Relaxed structures: Hf3ZrS8

A uniaxial stress strained Hf3ZrS8 along [1-100]. Positive strain is tensile. The atoms and the rest of the lattice relaxed, so that the only stress is the imposed one.

Hf3ZrS8 (R-3m), relaxed in HSE06+D3 (VASP):
{"group": "R-3m", "cell": {"a": 7.258, "c": 18.419}, "sites": [["Hf", "9d", 0, 0.5, 0.5], ["S", "6c", 0, 0, 0.2443], ["S", "18h", 0.0027, 0.5014, 0.7555], ["Zr", "3b", 0, 0, 0.5]]}

Hf3ZrS8 (R-3m), relaxed in r2SCAN+D3(BJ) (VASP):
{"group": "R-3m", "cell": {"a": 7.272, "c": 17.933}, "sites": [["Hf", "9d", 0, 0.5, 0.5], ["S", "6c", 0, 0, 0.2463], ["S", "18h", 0.0032, 0.5016, 0.7534], ["Zr", "3b", 0, 0, 0.5]]}

Hf3ZrS8 (R-3m), +1.2% uniaxial strain along [1-100], relaxed in HSE06+D3 (VASP):
{"group": "C2/m", "cell": {"a": 12.723, "b": 7.243, "c": 7.432, "beta": 124.52}, "sites": [["Hf", "2c", 0, 0, 0.5], ["Hf", "4f", 0.25, 0.25, 0.5], ["S", "4i", 0.243, 0, 0.7321], ["S", "4i", 0.2447, 0.5, 0.7329], ["S", "8j", 0.0074, 0.248, 0.2672], ["Zr", "2d", 0, 0.5, 0.5]]}

Hf3ZrS8 (R-3m), +2.4% uniaxial strain along [1-100], relaxed in HSE06+D3 (VASP):
{"group": "C2/m", "cell": {"a": 12.874, "b": 7.23, "c": 7.434, "beta": 124.78}, "sites": [["Hf", "2c", 0, 0, 0.5], ["Hf", "4f", 0.25, 0.25, 0.5], ["S", "4i", 0.242, 0, 0.7314], ["S", "4i", 0.2437, 0.5, 0.7322], ["S", "8j", 0.0085, 0.248, 0.2679], ["Zr", "2d", 0, 0.5, 0.5]]}

Hf3ZrS8 (R-3m), +2.4% uniaxial strain along [1-100], relaxed in rev-vdW-DF2 (VASP):
{"group": "C2/m", "cell": {"a": 12.631, "b": 7.228, "c": 7.298, "beta": 124.14}, "sites": [["Hf", "2c", 0, 0, 0.5], ["Hf", "4e", 0.25, 0.25, 0], ["S", "4i", 0.2455, 0, 0.7496], ["S", "4i", 0.2473, 0.5, 0.7522], ["S", "8j", 0.0049, 0.248, 0.7521], ["Zr", "2d", 0, 0.5, 0.5]]}

Hf3ZrS8 (R-3m), +2.4% uniaxial strain along [1-100], relaxed in r2SCAN+D3(BJ) (VASP):
{"group": "C2/m", "cell": {"a": 12.663, "b": 7.244, "c": 7.315, "beta": 124.16}, "sites": [["Hf", "2c", 0, 0, 0.5], ["Hf", "4e", 0.25, 0.25, 0], ["S", "4i", 0.2443, 0, 0.7511], ["S", "4i", 0.2463, 0.5, 0.7541], ["S", "8j", 0.0062, 0.2476, 0.7509], ["Zr", "2d", 0, 0.5, 0.5]]}

Hf3ZrS8 (R-3m), +3.6% uniaxial strain along [1-100], relaxed in HSE06+D3 (VASP):
{"group": "C2/m", "cell": {"a": 12.969, "b": 7.218, "c": 7.444, "beta": 124.76}, "sites": [["Hf", "2c", 0, 0, 0.5], ["Hf", "4e", 0.25, 0.25, 0], ["S", "4i", 0.2413, 0, 0.7519], ["S", "4i", 0.243, 0.5, 0.7545], ["S", "8j", 0.0092, 0.248, 0.7498], ["Zr", "2d", 0, 0.5, 0.5]]}

Hf3ZrS8 (R-3m), +3.6% uniaxial strain along [1-100], relaxed in rev-vdW-DF2 (VASP):
{"group": "C2/m", "cell": {"a": 12.618, "b": 7.217, "c": 7.306, "beta": 123.43}, "sites": [["Hf", "2c", 0, 0, 0.5], ["Hf", "4e", 0.25, 0.25, 0], ["S", "4i", 0.2448, 0, 0.7487], ["S", "4i", 0.2465, 0.5, 0.7514], ["S", "8j", 0.0057, 0.248, 0.753], ["Zr", "2d", 0, 0.5, 0.5]]}

Hf3ZrS8 (R-3m), +3.6% uniaxial strain along [1-100], relaxed in r2SCAN+D3(BJ) (VASP):
{"group": "C2/m", "cell": {"a": 12.653, "b": 7.232, "c": 7.322, "beta": 123.45}, "sites": [["Hf", "2c", 0, 0, 0.5], ["Hf", "4e", 0.25, 0.25, 0], ["S", "4i", 0.2436, 0, 0.7502], ["S", "4i", 0.2456, 0.5, 0.7533], ["S", "8j", 0.007, 0.2476, 0.7518], ["Zr", "2d", 0, 0.5, 0.5]]}

Hf3ZrS8 (R-3m), +3.6% uniaxial strain along [1-100], other dimensions held, relaxed in HSE06+D3 (VASP):
{"group": "C2/m", "cell": {"a": 13.024, "b": 7.258, "c": 7.52, "beta": 125.26}, "sites": [["Hf", "2c", 0, 0, 0.5], ["Hf", "4e", 0.25, 0.25, 0], ["S", "4i", 0.2417, 0, 0.7551], ["S", "4i", 0.2434, 0.5, 0.7578], ["S", "8j", 0.0088, 0.248, 0.7465], ["Zr", "2d", 0, 0.5, 0.5]]}

Hf3ZrS8 (R-3m), +3.6% uniaxial strain along [1-100], other dimensions held, relaxed in rev-vdW-DF2 (VASP):
{"group": "C2/m", "cell": {"a": 12.694, "b": 7.257, "c": 7.377, "beta": 123.96}, "sites": [["Hf", "2c", 0, 0, 0.5], ["Hf", "4e", 0.25, 0.25, 0], ["S", "4i", 0.2448, 0, 0.7516], ["S", "4i", 0.2466, 0.5, 0.7543], ["S", "8j", 0.0057, 0.248, 0.7501], ["Zr", "2d", 0, 0.5, 0.5]]}

Hf3ZrS8 (R-3m), +3.6% uniaxial strain along [1-100], other dimensions held, relaxed in r2SCAN+D3(BJ) (VASP):
{"group": "C2/m", "cell": {"a": 12.723, "b": 7.272, "c": 7.393, "beta": 123.97}, "sites": [["Hf", "2c", 0, 0, 0.5], ["Hf", "4e", 0.25, 0.25, 0], ["S", "4i", 0.2437, 0, 0.7531], ["S", "4i", 0.2457, 0.5, 0.7562], ["S", "8j", 0.0069, 0.2476, 0.7489], ["Zr", "2d", 0, 0.5, 0.5]]}
